Tetragonal HfTiPd2Ge4 from first principles

HfTiPd2Ge4 was built from HfTiNi2Ge4 (P4mm) by replacing Ni by Pd.

How was it computed?
Structure relaxed by r2SCAN in our DFT code. Relaxed separately: the hybrid HSE06 (our DFT code) and PBEsol (our DFT code).

Computing times, on virtual CPUs of a shared AMD EPYC server
Method | k-points | One run
r2SCAN (our DFT code) | 10×10×4 | 1.8 min on 1 CPU
PBEsol (our DFT code) | 10×10×4 | 61 s on 1 CPU
mBEEF (VASP) | 10×10×4 | not given
r2SCAN (our DFT code, second run) | 10×10×4 | 68 s on 1 CPU
HISS (our DFT code) | 8×8×3 | 67 s on 4 CPUs
HSE06 (our DFT code) | 8×8×3 | 64 s on 4 CPUs
One run is the wall time to compute the 8-atom cell from scratch, at fixed geometry with those k-points, plus any analysis of its bands, orbitals and charges, which differs between methods.

HSE06 tends to make a metal's bands too wide and its moments too large, so a GGA is often nearer to measurement. The density of states is a broadened average over interpolated bands, and can be 20% or more from the value at the Fermi level itself.

Where are the atoms?
The crystal is tetragonal (P4mm). Its primitive cell in JSON:
{"lattice_angstrom": [[3.8372, 0.0, 0.0], [0.0, 3.8372, 0.0], [0.0, 0.0, 8.9051]], "species": ["Ti", "Pd", "Pd", "Ge", "Ge", "Ge", "Ge", "Hf"], "fractional": [[0.5, 0.5, 0.4776], [0.5, 0.0, 0.7375], [0.0, 0.5, 0.7375], [0.0, 0.0, 0.5459], [0.5, 0.5, 0.9316], [0.5, 0.0, 0.2522], [0.0, 0.5, 0.2522], [0.0, 0.0, 0.0098]]}

What does the calculation predict?
Formation energy (eV/atom): r2SCAN gives −0.479, HSE06 gives −0.549, PBEsol gives −0.566
Volume per atom (Å³): r2SCAN gives 16.39, HSE06 gives 16.31, PBEsol gives 16.03
Bulk modulus (GPa): r2SCAN gives 130, HSE06 gives 132, PBEsol gives 135
Density of states at E_F (states/eV per atom): r2SCAN gives 0.58, HSE06 gives 0.44, PBEsol gives 0.57
Shear modulus (GPa): r2SCAN gives 67, HSE06 gives 68, PBEsol gives 69
Debye temperature from elasticity (K): r2SCAN gives 353, HSE06 gives 353, PBEsol gives 357

It has no band gap in r2SCAN, and the states at the Fermi level are mainly Ti d, Ge p and Pd d. It has none in HISS or HSE06 either.

What is known of its stability?
At 0 K, PBEsol finds no imaginary vibration at the zone centre.